Relaxed structures: IrCo

The amount of Ru in IrCo was varied, by putting it in place of one Co atom (site 4 of 4) in cells of 32 and 8 atoms. In each cell the atoms and the lattice relaxed.

IrCo (R3m), spin-polarized, not the ground state, relaxed in r2SCAN:
{"group": "R3m", "cell": {"a": 2.655, "c": 50.491}, "sites": [["Co", "3a", 0, 0, 0.4995], ["Co", "3a", 0, 0, 0.6275], ["Co", "3a", 0, 0, 0.7492], ["Co", "3a", 0, 0, 0.9986], ["Ir", "3a", 0, 0, 0.1245], ["Ir", "3a", 0, 0, 0.2524], ["Ir", "3a", 0, 0, 0.3742], ["Ir", "3a", 0, 0, 0.8741]]}

Ru substituting for Co (site 4 of 4) in IrCo (R3m), 6.25% Ru, spin-polarized, not the ground state, relaxed in r2SCAN:
{"group": "R3m", "cell": {"a": 5.306, "c": 50.753}, "sites": [["Co", "3a", 0, 0, 0.5001], ["Co", "3a", 0, 0, 0.6275], ["Co", "3a", 0, 0, 0.9978], ["Co", "9b", 0.0004, 0.5002, 0.9982], ["Co", "9b", 0.1668, 0.3336, 0.0825], ["Co", "9b", 0.1671, 0.3343, 0.8332], ["Co", "9b", 0.1676, 0.3352, 0.9607], ["Ir", "3a", 0, 0, 0.1245], ["Ir", "3a", 0, 0, 0.2523], ["Ir", "3a", 0, 0, 0.3742], ["Ir", "3a", 0, 0, 0.8744], ["Ir", "9b", 0, 0.5, 0.8742], ["Ir", "9b", 0.0001, 0.5001, 0.2526], ["Ir", "9b", 0.0019, 0.501, 0.1251], ["Ir", "9b", 0.168, 0.3361, 0.7068], ["Ru", "3a", 0, 0, 0.7492]]}

Ru substituting for Co (site 4 of 4) in IrCo (R3m), 6.25% Ru, spin-polarized, not the ground state, relaxed in PBEsol:
{"group": "R3m", "cell": {"a": 5.269, "c": 50.116}, "sites": [["Co", "3a", 0, 0, 0.5], ["Co", "3a", 0, 0, 0.6276], ["Co", "3a", 0, 0, 0.998], ["Co", "9b", 0.0024, 0.5012, 0.9986], ["Co", "9b", 0.1667, 0.3333, 0.0826], ["Co", "9b", 0.1677, 0.3353, 0.9608], ["Co", "9b", 0.1679, 0.3357, 0.8329], ["Ir", "3a", 0, 0, 0.1241], ["Ir", "3a", 0, 0, 0.2525], ["Ir", "3a", 0, 0, 0.3745], ["Ir", "3a", 0, 0, 0.8739], ["Ir", "9b", 0.0001, 0.5, 0.2526], ["Ir", "9b", 0.0004, 0.5002, 0.874], ["Ir", "9b", 0.0022, 0.5011, 0.1249], ["Ir", "9b", 0.1679, 0.3359, 0.7071], ["Ru", "3a", 0, 0, 0.7492]]}

Ru substituting for Co (site 4 of 4) in IrCo (R3m), 25% Ru, spin-polarized, not the ground state, relaxed in r2SCAN:
8
Lattice="-2.6662 0 0 1.3331 -2.309 0 1.3331 0.7697 16.9763" pbc="T T T"
Co 0 0 0.126
Co -1.333 -0.77 2.015
Ir 0 -1.539 4.119
Ir 0 0 6.387
Co -1.333 -0.77 8.461
Ir 0 -1.539 10.567
Ru 0 0 12.773
Ir 1.333 -0.77 14.969

Ru substituting for Co (site 4 of 4) in IrCo (R3m), 25% Ru, spin-polarized, not the ground state, relaxed in PBEsol:
8
Lattice="-2.6506 0 0 1.3253 -2.2955 0 1.3253 0.7652 16.8385" pbc="T T T"
Co 0 0 0.126
Co -1.325 -0.765 2.004
Ir 0 -1.53 4.081
Ir 0 0 6.339
Co -1.325 -0.765 8.387
Ir 0 -1.53 10.471
Ru 0 0 12.669
Ir 1.325 -0.765 14.857
